Relaxed structures: KF

Films of KF with (110) faces were cut to different thicknesses. Each has the bulk's composition, and bare surfaces. The in-plane lattice was held at the bulk's, and all atoms relaxed.

The (110) surface of KF (Fm-3m), 3.8 Å film, relaxed in PBE+D3(BJ) (CP2K):
4
Lattice="5.3473 0 0 0 3.7811 0 0 0 14.8772" pbc="T T F"
F 0 1.891 6.644
K 2.674 1.891 6.585
F 2.674 0 8.233
K 0 0 8.292

The (110) surface of KF (Fm-3m), 5.6 Å film, relaxed in PBE+D3(BJ) (CP2K):
6
Lattice="5.3473 0 0 0 3.7811 0 0 0 16.7544" pbc="T T F"
K 2.674 1.891 6.54
F 0 1.891 6.555
K 0 0 8.377
F 2.674 0 8.377
F 0 1.891 10.2
K 2.674 1.891 10.214

The (110) surface of KF (Fm-3m), 7.5 Å film, relaxed in PBEsol (GPAW):
8
Lattice="5.2996 0 0 0 3.7474 0 0 0 18.6316" pbc="T T F"
F 0 1.874 6.634
K 2.65 1.874 6.571
K 0 0 8.346
F 2.65 0 8.282
F 0 1.874 10.349
K 2.65 1.874 10.285
F 2.65 0 11.998
K 0 0 12.061

The (110) surface of KF (Fm-3m), 7.5 Å film, relaxed in PBE+D3(BJ) (CP2K):
8
Lattice="5.3473 0 0 0 3.7811 0 0 0 18.6316" pbc="T T F"
K 2.674 1.891 6.541
F 0 1.891 6.594
K 0 0 8.339
F 2.674 0 8.29
F 0 1.891 10.342
K 2.674 1.891 10.293
F 2.674 0 12.037
K 0 0 12.091

The (110) surface of KF (Fm-3m), 9.4 Å film, relaxed in PBE+D3(BJ) (CP2K):
10
Lattice="5.3473 0 0 0 3.7811 0 0 0 20.5088" pbc="T T F"
K 2.674 1.891 6.527
F 0 1.891 6.553
K 0 0 8.327
F 2.674 0 8.307
F 0 1.891 10.254
K 2.674 1.891 10.254
K 0 0 12.182
F 2.674 0 12.201
F 0 1.891 13.956
K 2.674 1.891 13.981
